Mo2NiP (C2/m)

The starting structure is Materials Project mp-1209867.

VASP relaxed the atoms and the lattice in PBE, with PBE PAW potentials (P, Ni_pv, Mo_pv), a 520 eV cutoff, Gaussian smearing of 0.1 eV and 4×4×6 k-points along the computed cell's own vectors. The spins are collinear and spin–orbit coupling is left out, so no moment has an orbital part. An atom's moment is the part within a sphere round it, so the atoms' moments needn't add up to the cell's.

Computing times, on virtual CPUs of a shared Intel Xeon server
Method | k-points | Work | Runs | Total CPU time
PBE (VASP) | 4×4×6 | 1 cell of 16 atoms, relaxed | 5 | 2.7 h
A total includes any relaxation, mostly from another method's geometry, and further runs for band edges, spin states, other properties or references, whose cells and meshes can differ.

The PBE formation energy is against the pure elements, each relaxed by the same method, and has no fitted corrections. In a test on known compounds, such values lay typically 0.05 eV per atom from measured enthalpies, and over 0.18 in one case of ten. It doesn't show whether the crystal is stable against other compounds.

The crystal is monoclinic (C2/m). Its 16-atom cell in JSON:
{"lattice_angstrom": [[5.6536, -4.2659, -0.0197], [5.6536, 4.2659, -0.0197], [-1.9124, 0.0, 4.3861]], "species": ["P", "P", "P", "P", "Ni", "Ni", "Ni", "Ni", "Mo", "Mo", "Mo", "Mo", "Mo", "Mo", "Mo", "Mo"], "fractional": [[0.2969, 0.2969, 0.2956], [0.7031, 0.7031, 0.7044], [0.7527, 0.2473, 0.0], [0.2473, 0.7527, 0.0], [0.0113, 0.3084, 0.906], [0.3084, 0.0113, 0.906], [0.6916, 0.9887, 0.094], [0.9887, 0.6916, 0.094], [0.634, 0.634, 0.1285], [0.9207, 0.9207, 0.6444], [0.6602, 0.3398, 0.5], [0.3398, 0.6602, 0.5], [0.366, 0.366, 0.8715], [0.0, 0.5, 0.5], [0.5, 0.0, 0.5], [0.0793, 0.0793, 0.3556]]}

Spin moments in μB, in the same order of atoms:
PBE: 0.00 0.00 0.00 0.00 0.00 0.00 0.00 0.00 0.00 0.00 0.00 0.00 0.00 0.00 0.00 0.00

Net spin moment of the 16-atom cell: PBE gives 0.00 μB
Formation energy: PBE gives −0.416 eV/atom
Volume: PBE gives 13.20 Å³ per atom

In PBE the state given has no atom with a moment of 0.1 μB or more, and no gap or one of under 0.1 eV. Its spins started with sizes of 1.5 μB on Ni. The crystal was first relaxed from a start with parallel spins, and two other patterns of signs were then tried at that geometry. Both ended with much the same moments as the first. An order that wasn't tried may lie lower. The relaxation kept the symmetry of the atoms and their starting spins. Any distortions of under 0.02 Å were then averaged out.